Relaxed structures: NaCl

Films of NaCl with (110) faces were cut to different thicknesses. Each has the bulk's composition, and bare surfaces. The in-plane lattice was held at the bulk's, and all atoms relaxed.

The (110) surface of NaCl (Fm-3m), 8.1 Å film, relaxed in PBE (GPAW):
8
Lattice="5.6789 0 0 0 4.0156 0 0 0 19.0474" pbc="T T F"
Cl 0 2.008 6.48
Na 2.839 2.008 6.723
Na 0 0 8.359
Cl 2.839 0 8.537
Cl 0 2.008 10.51
Na 2.839 2.008 10.689
Na 0 0 12.324
Cl 2.839 0 12.567

The (110) surface of NaCl (Fm-3m), 12.1 Å film, relaxed in PBE (GPAW):
12
Lattice="5.6789 0 0 0 4.0156 0 0 0 23.0789" pbc="T T F"
Cl 0 2.008 6.488
Na 2.839 2.008 6.703
Na 0 0 8.392
Cl 2.839 0 8.527
Cl 0 2.008 10.509
Na 2.839 2.008 10.596
Na 0 0 12.483
Cl 2.839 0 12.57
Cl 0 2.008 14.552
Na 2.839 2.008 14.687
Na 0 0 16.376
Cl 2.839 0 16.591

The (110) surface of NaCl (Fm-3m), 16.1 Å film, relaxed in PBE (GPAW):
16
Lattice="5.6789 0 0 0 4.0156 0 0 0 27.1105" pbc="T T F"
Cl 0 2.008 6.49
Na 2.839 2.008 6.699
Na 0 0 8.399
Cl 2.839 0 8.523
Cl 0 2.008 10.514
Na 2.839 2.008 10.579
Na 0 0 12.514
Cl 2.839 0 12.561
Cl 0 2.008 14.549
Na 2.839 2.008 14.596
Na 0 0 16.532
Cl 2.839 0 16.597
Cl 0 2.008 18.588
Na 2.839 2.008 18.711
Na 0 0 20.412
Cl 2.839 0 20.621
